Relaxed structures: TiVSi2

Shear strain was applied to TiVSi2 between [100] and [010]. The strain is the decrease of the right angle between them, in hundredths of a radian. Indices refer to the conventional cell of the ordered crystal (Pmmm). Only the atoms relaxed in the strained cells.

TiVSi2 (Pmmm), relaxed in r2SCAN (VASP):
{"group": "Pmmm", "cell": {"a": 3.443, "b": 3.758, "c": 4.192}, "sites": [["Si", "1f", 0.5, 0.5, 0], ["Si", "1g", 0, 0.5, 0.5], ["Ti", "1d", 0.5, 0, 0.5], ["V", "1a", 0, 0, 0]]}

TiVSi2 (Pmmm), +1.2% shear strain between [100] and [010], relaxed in r2SCAN (VASP):
{"group": "P2/m", "cell": {"a": 3.443, "b": 4.192, "c": 3.758, "beta": 90.69}, "sites": [["Si", "1f", 0, 0.5, 0.5], ["Si", "1g", 0.5, 0, 0.5], ["Ti", "1e", 0.5, 0.5, 0], ["V", "1a", 0, 0, 0]]}

TiVSi2 (Pmmm), +1.2% shear strain between [100] and [010], relaxed in LDA (VASP):
{"group": "P2/m", "cell": {"a": 3.388, "b": 4.114, "c": 3.746, "beta": 90.69}, "sites": [["Si", "1f", 0, 0.5, 0.5], ["Si", "1g", 0.5, 0, 0.5], ["Ti", "1e", 0.5, 0.5, 0], ["V", "1a", 0, 0, 0]]}

TiVSi2 (Pmmm), +1.2% shear strain between [100] and [010], relaxed in PBE (CP2K):
{"group": "P2/m", "cell": {"a": 3.453, "b": 4.233, "c": 3.772, "beta": 90.69}, "sites": [["Si", "1f", 0, 0.5, 0.5], ["Si", "1g", 0.5, 0, 0.5], ["Ti", "1e", 0.5, 0.5, 0], ["V", "1a", 0, 0, 0]]}

TiVSi2 (Pmmm), +2.4% shear strain between [100] and [010], relaxed in r2SCAN (VASP):
{"group": "P2/m", "cell": {"a": 3.443, "b": 4.192, "c": 3.758, "beta": 91.38}, "sites": [["Si", "1f", 0, 0.5, 0.5], ["Si", "1g", 0.5, 0, 0.5], ["Ti", "1e", 0.5, 0.5, 0], ["V", "1a", 0, 0, 0]]}

TiVSi2 (Pmmm), +2.4% shear strain between [100] and [010], relaxed in LDA (VASP):
{"group": "P2/m", "cell": {"a": 3.388, "b": 4.114, "c": 3.746, "beta": 91.38}, "sites": [["Si", "1f", 0, 0.5, 0.5], ["Si", "1g", 0.5, 0, 0.5], ["Ti", "1e", 0.5, 0.5, 0], ["V", "1a", 0, 0, 0]]}

TiVSi2 (Pmmm), +2.4% shear strain between [100] and [010], relaxed in PBE (CP2K):
{"group": "P2/m", "cell": {"a": 3.454, "b": 4.233, "c": 3.773, "beta": 91.38}, "sites": [["Si", "1f", 0, 0.5, 0.5], ["Si", "1g", 0.5, 0, 0.5], ["Ti", "1e", 0.5, 0.5, 0], ["V", "1a", 0, 0, 0]]}

TiVSi2 (Pmmm), +3.6% shear strain between [100] and [010], relaxed in r2SCAN (VASP):
{"group": "P2/m", "cell": {"a": 3.444, "b": 4.192, "c": 3.758, "beta": 92.06}, "sites": [["Si", "1f", 0, 0.5, 0.5], ["Si", "1g", 0.5, 0, 0.5], ["Ti", "1e", 0.5, 0.5, 0], ["V", "1a", 0, 0, 0]]}

TiVSi2 (Pmmm), +3.6% shear strain between [100] and [010], relaxed in LDA (VASP):
{"group": "P2/m", "cell": {"a": 3.388, "b": 4.114, "c": 3.746, "beta": 92.06}, "sites": [["Si", "1f", 0, 0.5, 0.5], ["Si", "1g", 0.5, 0, 0.5], ["Ti", "1e", 0.5, 0.5, 0], ["V", "1a", 0, 0, 0]]}

TiVSi2 (Pmmm), +3.6% shear strain between [100] and [010], relaxed in PBE (CP2K):
{"group": "P2/m", "cell": {"a": 3.454, "b": 4.233, "c": 3.773, "beta": 92.06}, "sites": [["Si", "1f", 0, 0.5, 0.5], ["Si", "1g", 0.5, 0, 0.5], ["Ti", "1e", 0.5, 0.5, 0], ["V", "1a", 0, 0, 0]]}
